Relaxed structures: Mg2Ge

Films of Mg2Ge with (111) faces were cut to different thicknesses. Each has the bulk's composition, and bare surfaces. The in-plane lattice was held at the bulk's, and all atoms relaxed.

The (111) surface of Mg2Ge (Fm-3m), 3.7 Å film, relaxed in r2SCAN (VASP):
3
Lattice="4.493 0 0 -2.2465 3.891 0 0 0 14.8351" pbc="T T F"
Mg 0 0 6.65
Ge 2.246 1.297 7.418
Mg 0 2.594 8.185

The (111) surface of Mg2Ge (Fm-3m), 3.7 Å film, relaxed in PBEsol (GPAW):
3
Lattice="4.5028 0 0 -2.2514 3.8996 0 0 0 14.8351" pbc="T T F"
Mg 0 0 6.631
Ge 2.251 1.3 7.418
Mg 0 2.6 8.204

The (111) surface of Mg2Ge (Fm-3m), 7.3 Å film, relaxed in r2SCAN (VASP):
6
Lattice="4.493 0 0 -2.2465 3.891 0 0 0 18.5053" pbc="T T F"
Mg 0 0 6.686
Ge 2.246 1.297 7.347
Mg 0 2.594 8.368
Mg 2.246 1.297 10.137
Ge 0 2.594 11.159
Mg 0 0 11.82

The (111) surface of Mg2Ge (Fm-3m), 11.0 Å film, relaxed in r2SCAN (VASP):
9
Lattice="4.493 0 0 -2.2465 3.891 0 0 0 22.1756" pbc="T T F"
Mg 0 0 6.682
Ge 2.246 1.297 7.351
Mg 0 2.594 8.35
Mg 2.246 1.297 10.156
Ge 0 2.594 11.088
Mg 0 0 12.019
Mg 0 2.594 13.826
Ge 0 0 14.824
Mg 2.246 1.297 15.494

The (111) surface of Mg2Ge (Fm-3m), 14.7 Å film, relaxed in r2SCAN (VASP):
12
Lattice="4.493 0 0 -2.2465 3.891 0 0 0 25.8458" pbc="T T F"
Mg 0 0 6.679
Ge 2.246 1.297 7.349
Mg 0 2.594 8.348
Mg 2.246 1.297 10.154
Ge 0 2.594 11.089
Mg 0 0 12.004
Mg 0 2.594 13.842
Ge 0 0 14.757
Mg 2.246 1.297 15.692
Mg 0 0 17.497
Ge 2.246 1.297 18.497
Mg 0 2.594 19.167
